Relaxed structures: CuGaAl

Biaxial strain was applied to CuGaAl in the (001) plane. Positive strain is tensile. Indices refer to the conventional cell of the ordered crystal (Fmmm). On the tetragonal axes of the simpler crystal in which Al and Ga aren't told apart, (001) is of the type {110}. The atoms and the rest of the lattice relaxed, so that the only stress is the imposed one.

CuGaAl (Fmmm), -1.5% biaxial strain in the (001) plane, relaxed in PBEsol (VASP):
{"group": "Fmmm", "cell": {"a": 4.798, "b": 8.372, "c": 8.616}, "sites": [["Al", "8h", 0, 0.1606, 0], ["Cu", "8f", 0.25, 0.25, 0.25], ["Ga", "8i", 0, 0, 0.347]]}

CuGaAl (Fmmm), +1.5% biaxial strain in the (001) plane, relaxed in PBEsol (VASP):
{"group": "Fmmm", "cell": {"a": 4.944, "b": 8.412, "c": 8.626}, "sites": [["Al", "8i", 0, 0, 0.1592], ["Cu", "8f", 0.25, 0.25, 0.25], ["Ga", "8h", 0, 0.1571, 0.5]]}

CuGaAl (Fmmm), +3% biaxial strain in the (001) plane, relaxed in PBEsol (VASP) (doubtful):
{"group": "Fmmm", "cell": {"a": 5.017, "b": 8.281, "c": 8.754}, "sites": [["Al", "8i", 0, 0, 0.1586], ["Cu", "8f", 0.25, 0.25, 0.25], ["Ga", "8h", 0, 0.1597, 0.5]]}

CuGaAl (Fmmm), +3% biaxial strain in the (001) plane, other dimensions held, relaxed in PBEsol (VASP):
{"group": "Fmmm", "cell": {"a": 5.017, "b": 8.502, "c": 8.754}, "sites": [["Al", "8i", 0, 0, 0.1598], ["Cu", "8f", 0.25, 0.25, 0.25], ["Ga", "8h", 0, 0.1578, 0.5]]}
